Relaxed structures: Sr3ZrTi2O9

One point defect at a time was put into Sr3ZrTi2O9: Ti vacancy; Zr-on-Ti antisite; Sr vacancy (site 2 of 2). The perfect cell has 30 atoms. Its lattice was held, and the atoms relaxed.

A neutral Sr vacancy (site 2 of 2) in Sr3ZrTi2O9 (P-3m1), 30-atom cell, relaxed in LDA (VASP):
{"group": "P-3m1", "cell": {"a": 5.567, "c": 13.68}, "sites": [["O", "3e", 0, 0.5, 0], ["O", "3f", 0, 0.5, 0.5], ["O", "6i", 0.1699, 0.3399, 0.6611], ["O", "6i", 0.1787, 0.3574, 0.1684], ["Sr", "1b", 0, 0, 0.5], ["Sr", "2d", "1/3", "2/3", 0.3335], ["Sr", "2d", "1/3", "2/3", 0.8461], ["Ti", "2d", "1/3", "2/3", 0.0778], ["Ti", "2d", "1/3", "2/3", 0.5825], ["Zr", "2c", 0, 0, 0.2433]]}
